Relaxed structures: GaAl3As4

In GaAl3As4, every Ga atom was replaced by B or In. Each began in the structure of GaAl3As4, and the atoms and the lattice relaxed within its symmetry.

GaAl3As4 (Amm2), relaxed in PBEsol (GPAW):
{"group": "Amm2", "cell": {"a": 4.025, "b": 8.043, "c": 11.359}, "sites": [["Al", "2b", 0.5, 0, 0.0002], ["Al", "4d", 0, 0.2494, 0.25], ["As", "2a", 0, 0, 0.1248], ["As", "2a", 0, 0, 0.6258], ["As", "4e", 0.5, 0.2493, 0.8746], ["Ga", "2b", 0.5, 0, 0.5]]}

BAl3As4 (Amm2), relaxed in PBEsol (GPAW):
{"group": "Amm2", "cell": {"a": 3.847, "b": 7.751, "c": 11.015}, "sites": [["Al", "2b", 0.5, 0, 0.9971], ["Al", "4d", 0, 0.2492, 0.2505], ["As", "2a", 0, 0, 0.1239], ["As", "2a", 0, 0, 0.6072], ["As", "4e", 0.5, 0.2259, 0.3863], ["B", "2b", 0.5, 0, 0.4984]]}

InAl3As4 (Amm2), held on the lattice of GaAl3As4, relaxed in PBEsol (GPAW):
{"group": "Amm2", "cell": {"a": 4.025, "b": 8.043, "c": 11.359}, "sites": [["Al", "2b", 0.5, 0, 0.0005], ["Al", "4d", 0, 0.2483, 0.2502], ["As", "2a", 0, 0, 0.1247], ["As", "2a", 0, 0, 0.636], ["As", "4e", 0.5, 0.2395, 0.8697], ["In", "2b", 0.5, 0, 0.4991]]}
